IrCo2NiAl4 (Pmm2)

This crystal was derived from IrPt2NiAl4 (Pmm2; itself made from NiAl by substitution) by replacing Pt by Co.

Method
The geometry is from PBEsol (VASP, 500 eV cutoff) under symmetry constraints. Single-point runs followed with r2SCAN (VASP) and all-electron PBE (FLEUR).

Computing times, on virtual CPUs of a shared server
Method | k-points | One run
PBEsol (VASP) | 13×9×5 | not given
PBE (FLEUR) | 13×9×5 | 16 min on 8 CPUs
r2SCAN (VASP) | 13×9×5 | not given
One run is the wall time to compute the 8-atom cell from scratch, at fixed geometry with those k-points, plus any analysis of its bands, orbitals and charges, which differs between methods.

The density of states is a broadened average over interpolated bands, and can be 20% or more from the value at the Fermi level itself. The spins were started parallel, and another order may lie lower.

Structure
{"space_group": "Pmm2 (No. 25)", "abc_angstrom": [2.88, 4.093, 8.158], "angles": [90, 90, 90], "sites": [["Al", "1d", 0.5, 0.5, 0.0102], ["Al", "1c", 0.5, 0, 0.7547], ["Al", "1d", 0.5, 0.5, 0.4884], ["Al", "1c", 0.5, 0, 0.2475], ["Ni", "1a", 0, 0, 0.4981], ["Ir", "1b", 0, 0.5, 0.7487], ["Co", "1a", 0, 0, 0.0034], ["Co", "1b", 0, 0.5, 0.2491]]}

Properties
Property | PBEsol | r2SCAN | PBE
Formation energy (eV/atom) | −0.696 | n/a | n/a
Spin moment per atom (μB) | 0.04 | 0.19 | 0.10
Volume per atom (Å³) | 12.02 | n/a | n/a
Density of states at E_F (states/eV per atom) | 0.55 | 0.26 | 0.49

It has no band gap in PBEsol. The machine-learned potential MACE-MPA-0 has no result, as it relaxes the parent to another structure.